Relaxed structures: Li2VO3

In Li2VO3, the spins of the V atoms were started parallel, alternating in sign from one plane of V to the next, or absent. Indices refer to the conventional cell of the ordered crystal (Cc). On the cubic axes of the simpler crystal in which Li and V aren't told apart, (001) is of the type {111} and (100) is of the type {111}. The atoms, the lattice and the sizes of the moments relaxed in each state.

Li2VO3 (Cc), spins ferromagnetic, relaxed in PBE:
{"group": "Cc", "cell": {"a": 5.197, "b": 8.494, "c": 5.023, "beta": 113.2}, "sites": [["Li", "4a", 0.0083, 0.2553, 0.0086], ["Li", "4a", 0.0122, 0.4202, 0.5038], ["O", "4a", 0.2258, 0.0732, 0.2743], ["O", "4a", 0.2578, 0.25, 0.7592], ["O", "4a", 0.2887, 0.4265, 0.246], ["V", "4a", 0.0084, 0.0913, 0.5103]]}

Li2VO3 (Cc), spins alternating (001) planes, relaxed in PBE:
{"group": "Cc", "cell": {"a": 5.114, "b": 8.652, "c": 4.949, "beta": 110.7}, "sites": [["Li", "4a", 0.0085, 0.2548, 0.0087], ["Li", "4a", 0.0086, 0.4178, 0.5086], ["O", "4a", 0.2279, 0.0745, 0.2797], ["O", "4a", 0.2585, 0.25, 0.7587], ["O", "4a", 0.289, 0.4255, 0.2377], ["V", "4a", 0.0086, 0.0953, 0.5088]]}

Li2VO3 (Cc), spins alternating (100) planes, relaxed in PBE:
{"group": "Cc", "cell": {"a": 5.128, "b": 8.623, "c": 4.971, "beta": 111.24}, "sites": [["Li", "4a", 0.4909, 0.0826, 0.992], ["Li", "4a", 0.4915, 0.2452, 0.4913], ["O", "4a", 0.2102, 0.0738, 0.2612], ["O", "4a", 0.2416, 0.25, 0.7412], ["O", "4a", 0.2733, 0.4263, 0.2211], ["V", "4a", 0.4914, 0.4063, 0.991]]}

Li2VO3 (Cc), no spin, relaxed in PBE:
{"group": "Cc", "cell": {"a": 5.147, "b": 8.54, "c": 4.986, "beta": 112.12}, "sites": [["Li", "4a", 0.0085, 0.2546, 0.0087], ["Li", "4a", 0.0098, 0.4204, 0.507], ["O", "4a", 0.2257, 0.0741, 0.2764], ["O", "4a", 0.2584, 0.25, 0.7589], ["O", "4a", 0.2904, 0.4258, 0.242], ["V", "4a", 0.0084, 0.095, 0.5092]]}
